Relaxed structures: Ge5Si3

In Ge5Si3, one Ge atom in 45 (site 4 of 5) was replaced by Ga, As or Bi. All runs used one cell of 72 atoms, in which the atoms and the lattice relaxed.

Ga substituting for Ge (site 4 of 5) in Ge5Si3 (P3m1), 1 in 45, relaxed in PBE:
{"group": "R3m", "cell": {"a": 11.921, "c": 39.234}, "sites": [["Ga", "3a", 0, 0, 0.6681], ["Ge", "3a", 0, 0, 0.0026], ["Ge", "3a", 0, 0, 0.3359], ["Ge", "9b", 0.1094, 0.2188, 0.692], ["Ge", "9b", 0.1103, 0.5552, 0.025], ["Ge", "9b", 0.1106, 0.5553, 0.9202], ["Ge", "9b", 0.1107, 0.2213, 0.5861], ["Ge", "9b", 0.1108, 0.5554, 0.6919], ["Ge", "9b", 0.1109, 0.5555, 0.5866], ["Ge", "9b", 0.2214, 0.1107, 0.7736], ["Ge", "9b", 0.2218, 0.1109, 0.1714], ["Ge", "9b", 0.2219, 0.1109, 0.8375], ["Ge", "9b", 0.2221, 0.1111, 0.1075], ["Ge", "9b", 0.2222, 0.1111, 0.5043], ["Ge", "9b", 0.2222, 0.4444, 0.107], ["Ge", "18c", 0.0002, 0.3351, 0.3361], ["Si", "3a", 0, 0, 0.2739], ["Si", "3a", 0, 0, 0.6069], ["Si", "3a", 0, 0, 0.9405], ["Si", "9b", 0.1098, 0.5549, 0.4198], ["Si", "9b", 0.1102, 0.5551, 0.1912], ["Si", "9b", 0.1106, 0.5553, 0.0866], ["Si", "9b", 0.1108, 0.5554, 0.8584], ["Si", "9b", 0.1109, 0.2219, 0.0868], ["Si", "9b", 0.111, 0.222, 0.8581], ["Si", "18c", 0.0003, 0.3342, 0.274]]}

As substituting for Ge (site 4 of 5) in Ge5Si3 (P3m1), 1 in 45, relaxed in PBE:
{"group": "R3m", "cell": {"a": 11.948, "c": 39.18}, "sites": [["As", "3a", 0, 0, 0.3304], ["Ge", "3a", 0, 0, 0.6641], ["Ge", "3a", 0, 0, 0.9974], ["Ge", "9b", 0.1105, 0.5552, 0.8928], ["Ge", "9b", 0.1109, 0.5555, 0.8286], ["Ge", "9b", 0.111, 0.5555, 0.4956], ["Ge", "9b", 0.1111, 0.5555, 0.162], ["Ge", "9b", 0.1111, 0.2222, 0.8932], ["Ge", "9b", 0.1111, 0.2222, 0.5595], ["Ge", "9b", 0.2196, 0.4392, 0.9748], ["Ge", "9b", 0.2215, 0.1107, 0.6414], ["Ge", "9b", 0.2217, 0.1109, 0.975], ["Ge", "9b", 0.2217, 0.4434, 0.0798], ["Ge", "9b", 0.2219, 0.111, 0.747], ["Ge", "9b", 0.2221, 0.111, 0.0801], ["Ge", "18c", 0.0002, 0.3318, 0.6642], ["Si", "3a", 0, 0, 0.0596], ["Si", "3a", 0, 0, 0.3936], ["Si", "3a", 0, 0, 0.7263], ["Si", "9b", 0.2213, 0.1106, 0.2464], ["Si", "9b", 0.2217, 0.1108, 0.475], ["Si", "9b", 0.2219, 0.1109, 0.5799], ["Si", "9b", 0.222, 0.111, 0.8087], ["Si", "9b", 0.2221, 0.4442, 0.5801], ["Si", "9b", 0.2222, 0.4443, 0.8085], ["Si", "18c", 0.0002, 0.3327, 0.7264]]}

Bi substituting for Ge (site 4 of 5) in Ge5Si3 (P3m1), 1 in 45, relaxed in PBE:
{"group": "R3m", "cell": {"a": 11.983, "c": 39.324}, "sites": [["Bi", "3a", 0, 0, 0.6693], ["Ge", "3a", 0, 0, 0.0026], ["Ge", "3a", 0, 0, 0.3361], ["Ge", "9b", 0.0901, 0.5451, 0.3603], ["Ge", "9b", 0.1074, 0.5537, 0.2521], ["Ge", "9b", 0.1107, 0.2215, 0.0252], ["Ge", "9b", 0.1109, 0.2218, 0.9197], ["Ge", "9b", 0.1109, 0.2219, 0.3586], ["Ge", "9b", 0.1111, 0.2221, 0.2534], ["Ge", "9b", 0.2206, 0.1103, 0.1078], ["Ge", "9b", 0.2213, 0.1107, 0.8376], ["Ge", "9b", 0.2215, 0.1107, 0.1717], ["Ge", "9b", 0.222, 0.444, 0.4402], ["Ge", "9b", 0.222, 0.4441, 0.1712], ["Ge", "9b", 0.2221, 0.4441, 0.107], ["Ge", "18c", 0.0041, 0.3346, 0.0025], ["Si", "3a", 0, 0, 0.2739], ["Si", "3a", 0, 0, 0.6008], ["Si", "3a", 0, 0, 0.9404], ["Si", "9b", 0.1092, 0.5546, 0.4212], ["Si", "9b", 0.1099, 0.555, 0.1907], ["Si", "9b", 0.1109, 0.5555, 0.8585], ["Si", "9b", 0.1109, 0.2218, 0.4201], ["Si", "9b", 0.111, 0.2221, 0.0868], ["Si", "9b", 0.1111, 0.5556, 0.5247], ["Si", "18c", 0.0004, 0.3334, 0.9402]]}
